Crystal record: Sc3BiSe4TeS (Cm)

Sc3BiSe4TeS was modelled from Sb2Se2Te (R-3m) by replacing 50% of the Te by S in an ordered pattern, then replacing Sb by Bi, then replacing 75% of the Bi by Sc in an ordered pattern.

The geometry is from r2SCAN+rVV10 (VASP, 450 eV cutoff) under symmetry constraints. Single-point runs followed with the hybrid HSE06 (VASP).

Computing times, on virtual CPUs of a shared Intel Xeon server
Method | k-points | One run
r2SCAN+rVV10 (VASP) | 6×4×6 | 4 min on 8 CPUs
LAK (VASP) | 6×4×6 | 12 min on 2 CPUs
B3LYP (VASP) | 4×2×4 | 6.9 min on 16 CPUs
HSE06 (VASP) | 4×2×4 | 8.7 min on 16 CPUs
One run is the wall time to compute the 10-atom cell from scratch, at fixed geometry with those k-points, plus any analysis of its bands, orbitals and charges, which differs between methods.

Spin-orbit coupling is left out of the properties listed below, though the crystal holds Bi and Te. The formation energy's elemental references include the S8 molecule.

The crystal is monoclinic (Cm). Its primitive cell in POSCAR format:
Sc3BiSe4TeS
1.0
1.9696 -3.4114 0
5.9861 3.4561 0.026
0.0176 -2.2641 9.5382
Se Sc Bi S Te
4 3 1 1 1
Direct
0.6701 0.1363 0.6598
0.1766 0.5763 0.6468
0.3299 0.894 0.3402
0.8377 0.3895 0.3247
0.8979 0.7131 0.2043
0.4052 0.1864 0.1895
0.0886 0.2828 0.8228
0.6063 0.7988 0.7875
0.9916 0.0204 0.0168
0.4962 0.5025 0.0077

Its r2SCAN+rVV10 energy of mixing from Bi4Se4TeS and Sc4Se4TeS in the C2/m structure is +9 meV/atom.

Band gap (eV): r2SCAN+rVV10 gives 1.45, HSE06 gives 1.92
Formation energy (eV/atom): r2SCAN+rVV10 gives −1.460
Volume per atom (Å³): r2SCAN+rVV10 gives 25.98
Harmonic-mean electron mass (m_e): r2SCAN+rVV10 gives 0.996

In r2SCAN+rVV10 the gap is indirect; the valence edge is mainly Se p; the conduction edge is mainly Sc d. LDA in the program GPAW has no result, as it didn't converge within the allowed steps. LMBJ in the program VASP has no result, as it failed a test of convergence.